Relaxed structures: Sr2Sb2O4BrCl

In Sr2Sb2O4BrCl, a fraction x of the Sb atoms was replaced by Bi. Every composition used one cell of 10 atoms with 2 of these sites, and the atoms and the lattice relaxed.

Sr2Sb2O4BrCl (Pm), relaxed in HSE06 (VASP):
{"group": "Pm", "cell": {"a": 7.072, "b": 4.17, "c": 7.729, "beta": 103.72}, "sites": [["Br", "1b", 0.4296, 0.5, 0.6958], ["Cl", "1a", 0.5752, 0, 0.3272], ["O", "1a", 0.9526, 0, 0.0735], ["O", "1a", 0.9936, 0, 0.6642], ["O", "1b", 0.0116, 0.5, 0.3304], ["O", "1b", 0.0375, 0.5, 0.9206], ["Sb", "1a", 0.1441, 0, 0.9105], ["Sb", "1b", 0.8509, 0.5, 0.0869], ["Sr", "1a", 0.1928, 0, 0.4225], ["Sr", "1b", 0.8121, 0.5, 0.5682]]}

Sr2Sb2O4BrCl (Pm), relaxed in PBEsol (VASP):
{"group": "Pm", "cell": {"a": 6.909, "b": 4.16, "c": 7.662, "beta": 103.59}, "sites": [["Br", "1b", 0.4272, 0.5, 0.6994], ["Cl", "1a", 0.5787, 0, 0.3235], ["O", "1a", 0.9509, 0, 0.0759], ["O", "1a", 0.9954, 0, 0.6604], ["O", "1b", 0.0113, 0.5, 0.3339], ["O", "1b", 0.0368, 0.5, 0.918], ["Sb", "1a", 0.1505, 0, 0.9106], ["Sb", "1b", 0.8431, 0.5, 0.0877], ["Sr", "1a", 0.1922, 0, 0.4194], ["Sr", "1b", 0.8137, 0.5, 0.5712]]}

Sr2Sb2O4BrCl (Pm), relaxed in r2SCAN (VASP):
{"group": "Pm", "cell": {"a": 7.023, "b": 4.176, "c": 7.702, "beta": 103.46}, "sites": [["Br", "1b", 0.4268, 0.5, 0.6941], ["Cl", "1a", 0.5802, 0, 0.3273], ["O", "1a", 0.9495, 0, 0.0735], ["O", "1a", 0.9963, 0, 0.6648], ["O", "1b", 0.0105, 0.5, 0.33], ["O", "1b", 0.0373, 0.5, 0.9206], ["Sb", "1a", 0.1462, 0, 0.9123], ["Sb", "1b", 0.8465, 0.5, 0.0868], ["Sr", "1a", 0.1927, 0, 0.4195], ["Sr", "1b", 0.814, 0.5, 0.571]]}

Sr2BiSbO4BrCl (Pm), relaxed in PBEsol (VASP):
{"group": "Pm", "cell": {"a": 6.865, "b": 4.199, "c": 7.755, "beta": 104.15}, "sites": [["Bi", "1b", 0.8262, 0.5, 0.0878], ["Br", "1b", 0.4363, 0.5, 0.7016], ["Cl", "1a", 0.5817, 0, 0.3171], ["O", "1a", 0.9518, 0, 0.0748], ["O", "1a", 0.9973, 0, 0.6597], ["O", "1b", 0.0135, 0.5, 0.3441], ["O", "1b", 0.0337, 0.5, 0.9095], ["Sb", "1a", 0.1471, 0, 0.9104], ["Sr", "1a", 0.1909, 0, 0.4199], ["Sr", "1b", 0.8217, 0.5, 0.5751]]}

Sr2BiSbO4BrCl (Pm), relaxed in r2SCAN (VASP):
{"group": "Pm", "cell": {"a": 6.966, "b": 4.221, "c": 7.8, "beta": 104.03}, "sites": [["Bi", "1b", 0.8279, 0.5, 0.0873], ["Br", "1b", 0.437, 0.5, 0.6965], ["Cl", "1a", 0.5844, 0, 0.3216], ["O", "1a", 0.9482, 0, 0.0713], ["O", "1a", 0.9988, 0, 0.6639], ["O", "1b", 0.013, 0.5, 0.3407], ["O", "1b", 0.0332, 0.5, 0.9113], ["Sb", "1a", 0.1425, 0, 0.9122], ["Sr", "1a", 0.1917, 0, 0.42], ["Sr", "1b", 0.8232, 0.5, 0.5752]]}

Sr2Bi2O4BrCl (Pm), relaxed in PBEsol (VASP):
{"group": "Pm", "cell": {"a": 6.855, "b": 4.239, "c": 7.863, "beta": 104.93}, "sites": [["Bi", "1a", 0.1627, 0, 0.9099], ["Bi", "1b", 0.833, 0.5, 0.0883], ["Br", "1b", 0.4353, 0.5, 0.7063], ["Cl", "1a", 0.5676, 0, 0.3118], ["O", "1a", 0.9602, 0, 0.0875], ["O", "1a", 0.9937, 0, 0.6491], ["O", "1b", 0.0117, 0.5, 0.3468], ["O", "1b", 0.0317, 0.5, 0.9089], ["Sr", "1a", 0.1833, 0, 0.4184], ["Sr", "1b", 0.8207, 0.5, 0.573]]}

Sr2Bi2O4BrCl (Pm), relaxed in r2SCAN (VASP):
{"group": "Pm", "cell": {"a": 6.945, "b": 4.265, "c": 7.917, "beta": 104.83}, "sites": [["Bi", "1a", 0.1595, 0, 0.9107], ["Bi", "1b", 0.8356, 0.5, 0.0878], ["Br", "1b", 0.4351, 0.5, 0.7013], ["Cl", "1a", 0.5687, 0, 0.3162], ["O", "1a", 0.9591, 0, 0.0857], ["O", "1a", 0.9944, 0, 0.6523], ["O", "1b", 0.0109, 0.5, 0.3438], ["O", "1b", 0.0324, 0.5, 0.9109], ["Sr", "1a", 0.183, 0, 0.4186], ["Sr", "1b", 0.8212, 0.5, 0.5727]]}
